Relaxed structures from a DFT study of interstitial P in BN (P63/mmc)

They can include metastable forms and reference structures, such as a clean host or a free molecule. Learned potentials proposed many of the starting structures, and made any amorphous part.

A periodic cell (B100N100P, charge +2, net moment 1 μB), relaxed in r2SCAN+rVV10:
201
Lattice="12.5026 0 0 6.2513 10.8276 0 0 0 13.0573" pbc="T T T"
P 12.919 1.715 0.552
N 6.252 0.744 1.647
N 6.258 5.078 1.641
N 8.757 5.069 1.641
B 7.505 5.796 1.625
N 7.501 7.244 1.644
N 10 7.237 1.635
B 11.249 7.959 1.634
B 13.752 7.958 1.649
N 11.245 9.407 1.642
N 13.749 9.401 1.646
B 12.501 10.127 1.639
N 8.752 0.739 1.731
B 5.016 1.474 1.709
B 7.503 1.465 1.663
N 5.011 2.913 1.716
N 7.507 2.908 1.653
B 6.262 3.636 1.658
B 8.748 3.629 1.687
N 3.761 5.082 1.728
N 11.257 5.058 1.727
B 5.012 5.802 1.662
B 9.997 5.794 1.659
B 12.504 5.796 1.724
B 15.018 5.804 1.727
N 5.004 7.244 1.665
N 12.5 7.231 1.653
N 15.005 7.238 1.662
B 6.249 7.957 1.691
B 8.749 7.957 1.655
B 16.254 7.96 1.672
N 8.74 9.417 1.714
N 16.25 9.405 1.737
B 10.004 10.126 1.708
B 14.995 10.121 1.706
N 3.751 0.75 1.788
N 10.004 2.897 1.817
B 11.218 3.638 1.84
B 3.784 3.65 1.804
N 13.759 5.07 1.806
N 6.242 9.411 1.815
B 7.49 10.092 1.827
B 9.983 1.449 1.916
B 17.48 10.116 1.917
N 1.212 0.781 1.968
B 2.558 1.492 1.965
N 2.534 2.926 1.988
N 12.518 2.855 1.982
B 13.805 3.665 1.977
N 11.215 0.72 2.194
B 12.438 1.422 2.708
N 12.505 1.443 4.38
B 1.284 0.699 4.763
B 11.215 0.697 4.773
B 12.503 2.922 4.771
B 3.761 0.711 4.938
N 2.497 1.437 4.867
N 10.008 1.44 4.909
B 2.509 2.887 4.907
B 9.994 2.886 4.906
N 6.252 3.604 4.949
N 8.754 3.603 4.934
N 11.257 3.602 4.864
N 13.749 3.601 4.877
B 6.252 5.048 4.948
B 8.752 5.05 4.94
B 11.252 5.059 4.933
B 13.753 5.06 4.949
N 7.503 5.77 4.935
N 10.004 5.77 4.938
N 12.502 5.77 4.94
B 7.503 7.212 4.938
B 10.004 7.215 4.943
B 12.503 7.218 4.947
N 6.252 7.938 4.933
N 8.752 7.937 4.935
N 11.253 7.936 4.935
N 13.753 7.936 4.948
B 6.25 9.371 4.901
B 8.761 9.374 4.929
B 11.257 9.378 4.942
N 7.501 10.107 4.856
N 10.002 10.101 4.931
N 12.503 10.101 4.942
N 17.507 10.107 4.905
B 6.252 0.715 4.957
B 8.745 0.713 4.964
N 5 1.438 4.952
N 7.503 1.438 4.959
B 5.005 2.882 4.962
B 7.499 2.881 4.953
N 3.748 3.603 4.953
B 3.752 5.051 4.964
N 5.001 5.77 4.953
N 15.002 5.769 4.961
B 4.999 7.213 4.955
B 15.001 7.216 4.965
N 16.253 7.937 4.961
B 13.752 9.378 4.952
B 16.247 9.375 4.959
N 15.004 10.101 4.955
N 1.251 0.742 8.016
N 11.253 0.741 8.033
B 12.502 1.464 8.034
N 12.504 2.909 8.024
N 3.752 0.742 8.103
N 8.754 0.742 8.12
B 2.504 1.464 8.062
B 5.003 1.463 8.142
B 10.002 1.464 8.08
N 2.502 2.907 8.075
N 5.002 2.907 8.149
N 10.003 2.908 8.087
B 3.754 3.63 8.132
B 8.751 3.63 8.138
B 11.252 3.631 8.073
B 13.756 3.631 8.071
N 11.253 5.073 8.112
N 13.754 5.073 8.111
B 10.002 5.795 8.145
B 12.504 5.796 8.13
B 15.005 5.796 8.148
B 6.253 7.959 8.138
B 8.754 7.959 8.143
N 6.253 9.404 8.086
N 8.753 9.404 8.107
N 16.255 9.404 8.122
B 7.504 10.123 8.069
B 10.004 10.125 8.123
B 15.004 10.126 8.139
B 17.504 10.124 8.082
N 6.253 0.742 8.157
B 7.503 1.463 8.151
N 7.503 2.907 8.155
B 6.253 3.629 8.168
N 3.752 5.073 8.153
N 6.252 5.073 8.174
N 8.753 5.073 8.152
B 5.003 5.795 8.171
B 7.502 5.795 8.168
N 5.002 7.239 8.159
N 7.503 7.239 8.151
N 10.004 7.239 8.154
N 12.504 7.238 8.158
N 15.004 7.239 8.164
B 11.254 7.961 8.16
B 13.754 7.961 8.166
B 16.254 7.96 8.154
N 11.253 9.405 8.154
N 13.754 9.405 8.163
B 12.504 10.126 8.163
N 12.499 1.434 10.947
B 1.253 0.711 11.086
B 11.248 0.711 11.138
B 12.502 2.884 11.081
N 2.499 1.436 11.205
B 2.506 2.883 11.242
N 13.752 3.602 11.2
B 3.754 0.714 11.33
N 10.006 1.435 11.268
B 10 2.878 11.296
N 11.257 3.597 11.252
B 13.754 5.049 11.331
B 6.249 9.375 11.302
N 7.5 10.104 11.257
N 17.505 10.101 11.274
B 6.253 0.715 11.434
B 8.754 0.714 11.37
N 4.999 1.436 11.412
N 7.505 1.437 11.431
B 5.003 2.88 11.412
B 7.503 2.88 11.428
N 3.749 3.6 11.376
N 6.252 3.602 11.45
N 8.756 3.601 11.403
B 3.752 5.046 11.414
B 6.252 5.046 11.449
B 8.753 5.046 11.423
B 11.255 5.046 11.351
N 10.005 5.765 11.423
N 12.504 5.766 11.381
N 15.003 5.766 11.417
B 5.002 7.212 11.433
B 7.503 7.212 11.426
B 10.004 7.211 11.433
B 12.504 7.213 11.428
B 15.005 7.212 11.439
N 6.253 7.936 11.409
N 8.752 7.936 11.424
N 11.253 7.933 11.444
N 13.754 7.933 11.448
N 16.255 7.935 11.439
B 8.753 9.378 11.351
B 11.255 9.377 11.428
B 13.755 9.377 11.438
B 16.254 9.377 11.377
N 10.002 10.1 11.381
N 12.504 10.099 11.445
N 15.006 10.099 11.406
N 5.001 5.768 11.454
N 7.503 5.768 11.451

A periodic cell (B48N48P, charge +2, net moment 1 μB), relaxed in r2SCAN+rVV10 with forces of up to 0.14 eV/Å left:
97
Lattice="3.7508 -6.4965 6.5286 -7.5016 0 6.5286 -5.001 -8.662 0" pbc="T T T"
B -5.081 -7.271 1.103
N -2.474 -5.77 1.255
B -3.706 -5.026 1.306
N -3.771 -7.915 1.41
B -1.274 -0.751 1.429
B -3.76 -9.426 1.539
N -3.755 -3.624 1.481
N -1.25 -3.614 1.528
B -2.498 -2.896 1.518
N -2.513 -1.459 1.535
N -0.01 -1.444 1.534
B -0.001 -2.898 1.598
P -4.301 -6.81 3.028
B -3.763 -12.258 4.908
N -2.509 -11.533 4.916
N -8.755 -9.371 4.919
B -8.755 -7.93 4.915
N -0.012 -7.205 4.917
B -0.009 -5.761 4.924
N 1.24 -5.039 4.868
B -5.005 -1.43 4.906
N -5.01 -11.534 4.959
B -7.51 -10.094 4.976
B -2.506 -10.093 4.99
N -1.259 -9.369 4.951
B -1.25 -7.931 5.009
N -7.504 -7.207 5.021
B -7.511 -5.763 4.996
N -1.262 -5.042 5.003
B -6.258 -3.592 4.977
B -3.759 -3.587 5.035
B -1.259 -3.595 4.977
N -5.006 -2.875 4.968
N -2.51 -2.877 4.976
B -5.015 -10.098 5.056
N -6.26 -9.368 5.067
N -3.759 -9.373 5.12
N -6.257 -5.04 5.085
B -6.274 -7.936 5.175
N -2.511 -7.209 5.175
B -2.496 -5.755 5.154
N -3.761 -5.041 5.181
B -3.751 -7.949 5.305
B -5.023 -5.745 5.292
N -5.013 -7.208 5.38
N -2.547 -14.468 7.767
N -1.235 -12.313 7.936
B -9.944 -7.207 7.852
B -3.789 -13.735 7.988
B -8.725 -5.048 7.993
N -3.758 -12.294 8.095
B -2.543 -11.552 8.079
B -1.258 -9.398 8.137
N -8.754 -7.946 8.051
B -0.016 -7.237 8.127
N -7.502 -5.782 8.133
N -0.015 -5.794 8.128
N -6.262 -12.287 8.229
B -7.512 -11.561 8.247
B -5.019 -11.564 8.199
N -10.016 -10.105 8.165
N -7.515 -10.115 8.228
N -5.01 -10.125 8.249
N -2.504 -10.134 8.18
B -8.754 -9.394 8.153
B -6.261 -9.397 8.25
N -1.26 -7.964 8.202
B -7.493 -7.224 8.151
B -6.253 -5.06 8.232
B -1.264 -5.068 8.222
N -6.259 -3.613 8.213
B -5.008 -2.9 8.225
B -3.764 -9.401 8.251
N -6.26 -7.953 8.254
N -3.758 -7.961 8.29
B -5.008 -7.231 8.294
B -2.51 -7.235 8.271
N -5.009 -5.786 8.295
N -2.51 -5.791 8.281
B -3.759 -5.064 8.292
N -3.762 -3.618 8.267
B -7.503 -14.426 11.375
N -8.758 -13.699 11.418
N -6.254 -13.701 11.393
B -8.759 -12.251 11.388
B -6.253 -12.256 11.379
N -7.507 -11.534 11.39
N -5.001 -11.538 11.407
B -7.506 -10.088 11.403
B -5.005 -10.092 11.396
N -6.256 -9.37 11.386
N -3.754 -9.372 11.417
B -6.26 -7.927 11.391
B -3.757 -7.929 11.388
N -5.008 -7.206 11.372
N -2.504 -7.205 11.405
B -5.014 -5.765 11.377

A periodic cell (B48N48P, charge +2, net moment 1 μB), relaxed in r2SCAN+rVV10 with forces of up to 0.14 eV/Å left:
97
Lattice="3.7508 -6.4965 6.5286 -7.5016 0 6.5286 -5.001 -8.662 0" pbc="T T T"
N -2.475 -5.772 1.142
B -5.042 -7.259 1.326
B -3.715 -5.022 1.26
N -3.749 -7.929 1.411
N -4.975 -5.79 1.467
N -1.252 -3.614 1.488
B -2.496 -2.886 1.493
B -1.262 -0.738 1.534
B -3.753 -9.412 1.557
B -0.003 -2.894 1.59
N -2.508 -1.451 1.569
N -0.004 -1.443 1.58
P -3.888 -6.446 3.241
B -3.765 -12.288 4.935
N -2.514 -11.563 4.918
N -8.763 -9.405 4.891
N -1.271 -9.397 4.93
B -8.765 -7.961 4.891
N -0.022 -7.234 4.934
N 1.237 -5.069 4.907
N -5.015 -2.911 4.924
B -5.013 -1.459 4.877
N -5.017 -11.568 4.984
B -7.519 -10.126 4.962
B -2.517 -10.124 4.986
B -1.253 -7.967 4.991
N -7.516 -7.238 5.01
B -7.53 -5.795 4.982
B -0.005 -5.791 4.971
B -6.273 -3.624 4.957
B -3.771 -3.607 4.977
B -1.261 -3.624 5.003
N -2.518 -2.915 4.958
B -5.023 -10.131 5.068
N -6.27 -9.406 5.073
N -3.77 -9.405 5.135
N -6.276 -5.071 5.082
N -3.779 -5.094 5.102
N -1.26 -5.07 5.072
B -6.292 -7.973 5.176
N -2.534 -7.235 5.154
B -2.481 -5.782 5.202
B -3.787 -7.99 5.309
B -5.068 -5.8 5.286
N -5.042 -7.25 5.422
B -9.959 -7.223 7.805
B -8.728 -5.048 7.918
N -2.517 -14.449 7.984
N -0.001 -10.109 7.966
N -8.751 -7.948 8.012
B -3.769 -13.727 8.112
B -2.524 -11.546 8.135
B -8.753 -9.395 8.131
B -1.254 -9.389 8.121
B -7.497 -7.225 8.114
N -7.506 -5.782 8.083
N -6.258 -12.281 8.233
N -3.747 -12.284 8.171
B -7.51 -11.56 8.233
B -5.01 -11.559 8.225
N -10.01 -10.109 8.15
N -7.511 -10.115 8.214
N -2.5 -10.121 8.188
B -6.26 -9.395 8.243
N -6.262 -7.951 8.241
N -1.258 -7.954 8.187
B -0.009 -7.228 8.154
N -2.51 -5.786 8.248
N -0.008 -5.785 8.18
B -6.258 -5.058 8.199
B -1.26 -5.062 8.229
N -6.261 -3.615 8.191
N -3.762 -3.617 8.234
B -5.01 -2.898 8.204
N -5.007 -10.119 8.255
B -3.761 -9.396 8.252
N -3.759 -7.955 8.273
B -5.011 -7.229 8.276
B -2.509 -7.23 8.256
N -5.012 -5.784 8.264
B -3.761 -5.061 8.269
B -6.264 -12.288 11.35
B -7.512 -14.454 11.351
N -8.764 -13.73 11.377
N -6.261 -13.732 11.356
B -8.765 -12.285 11.371
N -7.516 -11.561 11.36
N -5.013 -11.566 11.384
B -7.514 -10.118 11.383
B -5.014 -10.121 11.383
N -6.265 -9.398 11.376
N -3.763 -9.401 11.407
B -6.264 -7.956 11.402
B -3.763 -7.956 11.386
N -5.015 -7.235 11.388
N -2.51 -7.236 11.382
B -5.014 -5.793 11.39

A periodic cell (B48N48P, charge +3), relaxed in HSE06:
97
Lattice="3.7508 -6.4965 6.5286 -7.5016 0 6.5286 -5.001 -8.662 0" pbc="T T T"
P -5.002 -7.19 0.787
B -1.226 -5.03 1.678
N -1.248 -3.594 1.679
B -2.488 -2.877 1.732
B 0.008 -2.895 1.666
B -3.75 -9.419 1.825
B -2.453 -7.176 1.839
N -2.491 -5.753 1.79
N -3.749 -3.601 1.776
N -2.49 -1.424 1.761
N 0 -1.438 1.77
B -1.247 -0.757 1.846
B -3.703 -5.011 1.868
N -6.193 -7.888 1.957
N -3.811 -7.888 1.955
N -5.001 -5.827 1.978
B -5.003 -7.21 2.828
N -5 -7.226 4.379
B -3.749 -12.284 4.809
N -2.495 -11.566 4.793
N -3.747 -9.394 4.839
B -6.301 -7.976 4.766
B -3.7 -7.979 4.763
N -7.503 -7.228 4.839
B -5.001 -5.726 4.775
N 1.253 -5.063 4.785
N -4.999 -11.557 4.886
B -7.514 -10.119 4.931
B -5 -10.125 4.867
B -2.484 -10.127 4.86
N -8.755 -9.39 4.909
N -6.251 -9.388 4.864
N -1.247 -9.397 4.894
B -8.769 -7.955 4.867
B -1.235 -7.958 4.903
N -2.501 -7.23 4.855
N 0.002 -7.228 4.895
B -7.513 -5.777 4.859
B -2.491 -5.779 4.887
B 0.004 -5.787 4.867
N -6.25 -5.061 4.851
N -3.754 -5.061 4.87
N -1.251 -5.062 4.908
B -6.256 -3.602 4.908
B -3.754 -3.603 4.939
B -1.251 -3.618 4.921
N -5.004 -2.891 4.927
B -5.008 -1.447 4.888
N -2.501 -2.894 4.95
N -4.999 -5.763 8.041
N -6.258 -12.252 8.132
B -7.512 -11.529 8.108
N -7.513 -10.083 8.132
N -5.008 -10.085 8.144
B -6.261 -9.361 8.123
N -6.257 -7.921 8.094
N -3.748 -7.928 8.092
B -5.001 -7.203 8.082
B -2.499 -7.202 8.116
N -7.499 -5.757 8.13
N -2.495 -5.76 8.076
B -6.242 -5.041 8.089
B -3.749 -5.037 8.066
B -1.258 -5.03 8.142
N -6.251 -3.596 8.122
N -3.756 -3.59 8.079
B -5.002 -2.879 8.132
B -5.029 -11.517 8.185
N -10.014 -10.081 8.226
B -8.752 -9.368 8.2
B -3.762 -9.363 8.166
N -8.764 -7.918 8.239
N -1.242 -7.929 8.185
B -7.495 -7.195 8.15
B -0.002 -7.204 8.241
N 0.011 -5.755 8.24
N -3.762 -12.247 8.302
N -2.499 -10.098 8.264
B -1.249 -9.364 8.257
B -3.8 -13.669 8.364
B -2.548 -11.504 8.38
N -8.753 -13.727 11.033
B -7.507 -14.449 11.19
B -8.749 -12.285 11.185
B -5.003 -5.787 11.18
N -6.259 -13.726 11.326
B -6.253 -12.282 11.343
N -7.504 -11.565 11.327
B -3.755 -7.948 11.346
N -5.001 -7.224 11.317
N -2.504 -7.223 11.329
N -5.001 -11.561 11.41
B -7.496 -10.119 11.4
B -5.002 -10.112 11.423
N -6.25 -9.395 11.432
N -3.752 -9.389 11.425
B -6.25 -7.951 11.396

A periodic cell (B48N48P, charge +2, net moment 1 μB), relaxed in HSE06:
97
Lattice="3.7508 -6.4965 6.5286 -7.5016 0 6.5286 -5.001 -8.662 0" pbc="T T T"
P -4.598 -6.958 0.587
N -1.246 -3.587 1.73
B 0.001 -2.869 1.697
B -3.763 -9.397 1.815
B -1.221 -5.021 1.775
N -3.75 -3.601 1.796
B -2.492 -2.868 1.75
N -2.507 -1.429 1.752
N -0.009 -1.419 1.81
B -2.445 -7.176 1.944
B -1.272 -0.715 1.917
N -3.794 -7.881 1.966
N -4.99 -5.817 1.981
N -2.471 -5.743 1.959
B -3.702 -5.005 1.964
N -6.291 -7.945 2.178
B -5.071 -7.244 2.712
N -5.003 -7.225 4.377
B -6.295 -7.973 4.748
B -3.719 -7.971 4.744
B -3.754 -12.288 4.812
N -2.5 -11.566 4.769
B -2.493 -10.125 4.841
N -3.753 -9.392 4.834
B -5.005 -5.744 4.758
N 1.247 -5.066 4.783
N -5.002 -11.56 4.905
B -7.513 -10.118 4.949
B -5.006 -10.124 4.88
N -8.759 -9.393 4.91
N -6.254 -9.389 4.899
N -1.252 -9.4 4.869
B -8.766 -7.955 4.856
B -1.242 -7.959 4.897
N -7.506 -7.229 4.868
N -2.506 -7.233 4.851
N -0.003 -7.232 4.895
B -7.515 -5.783 4.86
B -2.496 -5.782 4.892
B 0 -5.789 4.879
N -6.253 -5.065 4.851
N -3.758 -5.064 4.87
N -1.254 -5.064 4.931
B -6.259 -3.609 4.902
B -3.758 -3.607 4.945
B -1.253 -3.619 4.944
N -5.008 -2.894 4.923
B -5.01 -1.45 4.876
N -2.505 -2.896 4.969
N -5.003 -5.761 8.038
B -3.752 -5.037 8.049
N -6.259 -12.259 8.118
B -7.509 -11.531 8.094
N -7.513 -10.083 8.122
N -5.006 -10.098 8.131
B -6.256 -9.368 8.115
B -3.761 -9.374 8.141
N -6.256 -7.924 8.102
N -3.754 -7.934 8.071
B -5.003 -7.205 8.075
B -2.504 -7.209 8.086
N -2.502 -5.765 8.05
B -6.245 -5.032 8.105
B -1.254 -5.041 8.117
N -6.256 -3.585 8.13
N -3.759 -3.588 8.066
B -5.006 -2.87 8.122
B -5.017 -11.538 8.182
N -10.02 -10.074 8.205
N -2.503 -10.113 8.226
B -8.756 -9.365 8.199
B -1.256 -9.375 8.233
N -1.255 -7.94 8.152
B -7.492 -7.193 8.185
B -0.01 -7.21 8.22
N -7.495 -5.753 8.182
N -0.002 -5.767 8.219
N -3.759 -12.267 8.324
N -8.755 -7.916 8.281
B -3.775 -13.714 8.422
B -2.542 -11.531 8.357
N -8.762 -13.731 11.009
B -7.509 -14.453 11.149
B -8.756 -12.285 11.14
N -7.507 -11.564 11.25
B -5.011 -5.791 11.185
N -6.26 -13.73 11.271
B -6.257 -12.284 11.293
B -3.76 -7.951 11.333
N -5.007 -7.229 11.301
N -2.507 -7.226 11.303
N -5.008 -11.564 11.394
B -7.501 -10.12 11.358
B -5.006 -10.117 11.407
N -6.254 -9.399 11.408
N -3.756 -9.393 11.416
B -6.254 -7.954 11.388

A periodic cell (B48N48P, charge +1, net moment 2 μB), relaxed in HSE06:
97
Lattice="3.7508 -6.4965 6.5286 -7.5016 0 6.5286 -5.001 -8.662 0" pbc="T T T"
B -5.005 -7.226 1.101
N -3.748 -7.95 1.222
B -3.748 -5.056 1.396
B -1.254 -0.735 1.391
N -2.504 -5.784 1.465
N -3.751 -3.622 1.539
N -2.498 -1.45 1.533
N -0.001 -1.449 1.458
B -1.254 -5.06 1.596
N -1.252 -3.617 1.597
B -2.5 -2.896 1.564
B -0.002 -2.893 1.586
P -4.924 -7.203 3.482
N 1.244 -5.033 4.832
B -3.754 -12.254 4.881
N -2.504 -11.529 4.862
N -8.752 -9.365 4.949
N 0.001 -7.203 4.914
B -0.001 -5.76 4.911
B -5.002 -1.426 4.896
N -5.004 -11.529 4.968
B -7.513 -10.095 5.033
B -2.491 -10.097 4.991
N -1.249 -9.367 4.95
B -8.766 -7.924 4.964
B -1.237 -7.927 5.023
N -1.253 -5.036 4.994
B -6.255 -3.58 5
B -1.254 -3.592 4.988
N -5.001 -2.87 4.972
N -2.503 -2.87 5.006
B -5.004 -10.101 5.112
N -7.515 -7.201 5.127
B -7.514 -5.752 5.074
B -2.489 -5.751 5.147
B -3.752 -3.582 5.054
N -6.26 -9.375 5.166
N -3.744 -9.382 5.171
N -2.485 -7.202 5.202
N -6.261 -5.024 5.153
N -3.746 -5.026 5.2
B -6.307 -7.952 5.257
B -3.695 -7.958 5.294
N -5.002 -7.202 5.342
B -5.006 -5.694 5.279
N -2.508 -14.448 7.749
N -1.252 -12.273 7.752
B -3.757 -13.724 7.942
B -11.252 -9.398 7.933
B -9.998 -7.225 7.942
N -3.749 -12.283 8.019
B -2.504 -11.555 7.954
N -10.008 -10.11 8.098
N -2.498 -10.122 8.124
B -8.756 -9.391 8.146
B -1.248 -9.395 8.129
N -8.761 -7.947 8.116
B 0.003 -7.227 8.116
N 0.005 -5.783 8.099
N -6.249 -12.28 8.202
B -7.502 -11.558 8.228
B -4.999 -11.561 8.159
N -7.507 -10.113 8.221
N -5 -10.118 8.225
B -6.254 -9.396 8.245
B -3.748 -9.4 8.215
N -1.246 -7.952 8.193
B -7.51 -7.225 8.207
B -2.496 -7.228 8.242
N -7.509 -5.782 8.209
N -2.498 -5.784 8.248
B -6.257 -5.058 8.238
B -1.247 -5.061 8.191
N -6.256 -3.614 8.193
N -3.754 -3.615 8.236
B -5.005 -2.892 8.186
N -3.75 -7.953 8.256
N -6.257 -7.949 8.253
B -5.003 -7.228 8.282
N -5.004 -5.783 8.263
B -3.749 -5.059 8.261
B -7.502 -14.423 11.327
N -8.752 -13.697 11.31
B -8.753 -12.252 11.336
N -7.5 -11.533 11.347
N -5.001 -7.2 11.332
N -2.499 -7.204 11.347
B -5.005 -5.757 11.324
N -6.251 -13.697 11.372
B -6.25 -12.253 11.38
N -4.997 -11.532 11.448
B -7.5 -10.091 11.394
B -5.001 -10.086 11.412
N -6.251 -9.367 11.385
N -3.749 -9.367 11.418
B -6.249 -7.924 11.379
B -3.752 -7.923 11.354

A periodic cell (B48N48P, net moment 1 μB), relaxed in HSE06:
97
Lattice="3.7508 -6.4965 6.5286 -7.5016 0 6.5286 -5.001 -8.662 0" pbc="T T T"
B -4.994 -7.223 1.147
N -3.74 -7.956 1.223
B -3.751 -5.059 1.403
B -1.25 -0.731 1.403
N -2.505 -5.785 1.476
N -3.75 -3.621 1.544
N -2.496 -1.449 1.537
N 0 -1.45 1.464
B -1.255 -5.062 1.597
N -1.252 -3.617 1.599
B -2.5 -2.895 1.569
B -0.002 -2.893 1.588
P -5.085 -7.249 3.576
N 1.25 -5.035 4.839
B -3.752 -12.254 4.884
N -2.503 -11.528 4.854
N -8.752 -9.368 4.944
N -1.252 -9.363 4.938
N 0.004 -7.199 4.916
B 0.002 -5.756 4.916
B -4.995 -1.428 4.901
N -4.999 -11.536 4.974
B -7.5 -10.093 5.032
B -2.501 -10.09 4.968
B -8.757 -7.918 4.966
B -6.262 -7.933 5
B -1.239 -7.921 5.015
N -1.246 -5.036 5.002
B -6.253 -3.592 4.997
B -1.25 -3.592 4.997
N -5.001 -2.874 4.976
N -2.499 -2.876 5.019
B -5.014 -10.099 5.088
N -6.26 -9.397 5.132
N -3.748 -9.374 5.129
N -7.534 -7.193 5.103
B -7.52 -5.762 5.067
B -2.487 -5.751 5.149
N -6.259 -5.03 5.137
B -3.746 -3.587 5.063
N -2.475 -7.197 5.195
B -4.991 -5.718 5.245
N -3.734 -5.021 5.207
B -3.707 -7.935 5.252
N -4.991 -7.196 5.448
N -1.251 -12.266 7.739
N -2.503 -14.445 7.763
B -3.751 -13.724 7.948
B -2.498 -11.554 7.946
B -11.249 -9.394 7.94
N -3.746 -12.281 8.013
B -10.001 -7.229 7.954
N -10.006 -10.11 8.105
N -2.496 -10.119 8.118
B -8.754 -9.391 8.149
B -1.246 -9.394 8.129
N -8.76 -7.947 8.125
B 0.004 -7.227 8.121
N 0.006 -5.783 8.099
N -6.247 -12.279 8.199
B -7.501 -11.557 8.225
B -4.995 -11.559 8.152
N -7.505 -10.114 8.22
N -4.999 -10.117 8.218
B -6.253 -9.392 8.235
B -3.747 -9.398 8.209
N -1.245 -7.95 8.194
B -7.507 -7.228 8.202
B -2.497 -7.228 8.244
N -7.509 -5.783 8.208
B -6.257 -5.059 8.237
B -1.245 -5.06 8.191
N -6.255 -3.614 8.194
N -3.753 -3.615 8.239
B -5.004 -2.892 8.188
N -3.749 -7.953 8.265
N -6.255 -7.949 8.268
B -5.003 -7.228 8.28
N -5.004 -5.781 8.276
N -2.496 -5.783 8.252
B -3.75 -5.06 8.264
B -7.502 -14.422 11.341
N -8.754 -13.695 11.315
B -8.753 -12.249 11.34
N -7.502 -11.527 11.349
N -5 -7.203 11.341
B -5.002 -5.759 11.332
N -6.258 -13.697 11.386
B -6.254 -12.254 11.392
B -7.504 -10.085 11.393
B -5.001 -10.087 11.422
N -6.252 -9.366 11.392
N -3.749 -9.367 11.425
B -6.25 -7.923 11.384
B -3.748 -7.924 11.363
N -2.497 -7.205 11.355
N -5.007 -11.528 11.464

A periodic cell (B48N48P, charge -1), relaxed in HSE06:
97
Lattice="3.7508 -6.4965 6.5286 -7.5016 0 6.5286 -5.001 -8.662 0" pbc="T T T"
N -3.744 -7.952 1.249
B -5.004 -7.227 1.196
B -3.753 -5.061 1.421
B -1.251 -0.729 1.418
N -2.504 -5.784 1.483
N -2.497 -1.451 1.547
N -0.001 -1.45 1.48
B -1.254 -5.063 1.597
N -3.75 -3.622 1.552
N -1.252 -3.617 1.603
B -2.501 -2.897 1.577
B -0.001 -2.893 1.594
P -4.971 -7.197 3.667
N 1.253 -5.037 4.846
B -3.752 -12.256 4.895
N -2.501 -11.537 4.87
N -8.751 -9.367 4.942
N -1.254 -9.366 4.934
N 0.007 -7.199 4.927
B 0.003 -5.757 4.926
B -4.993 -1.433 4.901
N -4.998 -11.543 4.982
B -7.492 -10.091 5.028
B -2.513 -10.091 4.978
B -8.75 -7.915 4.958
B -6.244 -7.919 5.041
B -1.251 -7.915 5.013
N -1.238 -5.035 5.013
B -6.257 -3.598 4.998
B -1.248 -3.595 5.004
N -5.001 -2.872 4.97
N -2.496 -2.873 5.021
B -5 -10.101 5.086
N -6.254 -9.394 5.123
N -3.746 -9.399 5.127
B -3.755 -7.918 5.06
N -7.532 -7.188 5.087
B -4.999 -5.764 5.065
B -2.488 -5.754 5.126
B -7.515 -5.75 5.052
N -6.277 -5.017 5.118
B -3.743 -3.6 5.054
N -2.467 -7.192 5.161
N -3.726 -5.018 5.168
N -5.009 -7.202 5.548
N -2.512 -14.45 7.768
N -1.252 -12.27 7.77
B -3.752 -13.725 7.96
N -3.747 -12.282 8.027
B -2.498 -11.556 7.969
B -11.253 -9.389 7.963
B -10.004 -7.228 7.968
N -10.008 -10.109 8.114
N -2.497 -10.12 8.127
B -1.248 -9.395 8.133
N -8.761 -7.948 8.127
B 0.002 -7.229 8.123
N 0.004 -5.785 8.104
N -6.25 -12.279 8.197
B -7.503 -11.556 8.22
B -4.997 -11.56 8.154
N -7.505 -10.113 8.219
N -5 -10.118 8.216
B -8.756 -9.391 8.154
B -6.252 -9.391 8.23
B -3.748 -9.396 8.2
N -1.246 -7.952 8.19
B -7.507 -7.228 8.198
B -2.5 -7.23 8.225
N -7.507 -5.783 8.202
N -2.497 -5.784 8.237
B -6.254 -5.06 8.223
B -3.752 -5.062 8.243
B -1.247 -5.062 8.184
N -6.254 -3.613 8.193
N -3.753 -3.615 8.233
B -5.003 -2.891 8.187
N -3.749 -7.953 8.263
N -6.256 -7.949 8.263
B -5.002 -7.228 8.256
N -5.004 -5.781 8.271
B -7.5 -14.421 11.344
N -8.753 -13.699 11.319
N -4.999 -7.203 11.348
B -5.002 -5.76 11.34
N -6.256 -13.694 11.383
B -8.755 -12.253 11.35
B -6.258 -12.251 11.392
N -7.508 -11.527 11.354
B -7.511 -10.081 11.396
B -5.006 -10.085 11.426
N -6.255 -9.363 11.395
N -3.756 -9.363 11.436
B -6.253 -7.921 11.392
B -3.748 -7.925 11.369
N -2.497 -7.203 11.359
N -5.015 -11.525 11.462
